BeZn4Te5 (I-4m2)

BeZn4Te5 was derived from BeZn4Se5 (I-4m2; itself made from CdZn4Se5 by substitution) by replacing Se by Te.

Method
Structure relaxed by PBE in the program Quantum ESPRESSO. Also run on that structure: LAK (VASP) and vdW-DF-cx (VASP). Relaxed separately: the machine-learned potential PET-OMAD-S.

Computing times, on virtual CPUs of a shared server
Method | k-points | One run
PBE (Quantum ESPRESSO) | 6×6×6 | 2.4 min on 8 CPUs
vdW-DF-cx (VASP) | 6×6×6 | not given
LAK (VASP) | 6×6×6 | not given
PET-OMAD-S | n/a | under 1 s on 1 CPU
One run is the wall time to compute the 10-atom cell from scratch, at fixed geometry with those k-points, plus any analysis of its bands, orbitals and charges, which differs between methods.

Spin-orbit coupling is left out of the properties listed below, though the crystal holds Te.

Properties
Property | Method and value
Band gap (eV) | PBE gives 1.44, LAK gives 2.21, vdW-DF-cx gives 1.35
Formation energy (eV/atom) | PBE gives −0.423, PET-OMAD-S gives −0.383
Volume per atom (Å³) | PBE gives 28.06, PET-OMAD-S gives 26.78
Bulk modulus (GPa) | PET-OMAD-S gives 50
Harmonic-mean electron mass (m_e) | vdW-DF-cx gives 0.102
Harmonic-mean hole mass (m_e) | vdW-DF-cx gives 0.21

In PBE the gap is direct; the valence edge is mainly Te p; the conduction edge is mainly Zn s and Te s.

Stability
At 0 K, PET-OMAD-S finds no imaginary vibration in a supercell of 40 atoms.

Structure
The crystal is tetragonal (I-4m2). Its primitive cell in extended XYZ format, in Å:
10
Lattice="0 -4.289 0 -4.289 0 0 2.1445 -2.1445 -15.2555" pbc="T T T"
Be -2.144 -2.144 0
Zn 0 -4.289 -2.907
Zn -2.144 -2.144 -6.053
Zn 0 -4.289 -9.202
Zn -2.144 -2.144 -12.349
Te 0 -2.144 -7.628
Te -2.144 -4.289 -10.776
Te 0 -2.144 -13.936
Te 0 -2.144 -1.32
Te -2.144 -4.289 -4.479

Be has 4 Te at 2.52 Å; Zn has 4 Te at 2.66 to 2.67 Å.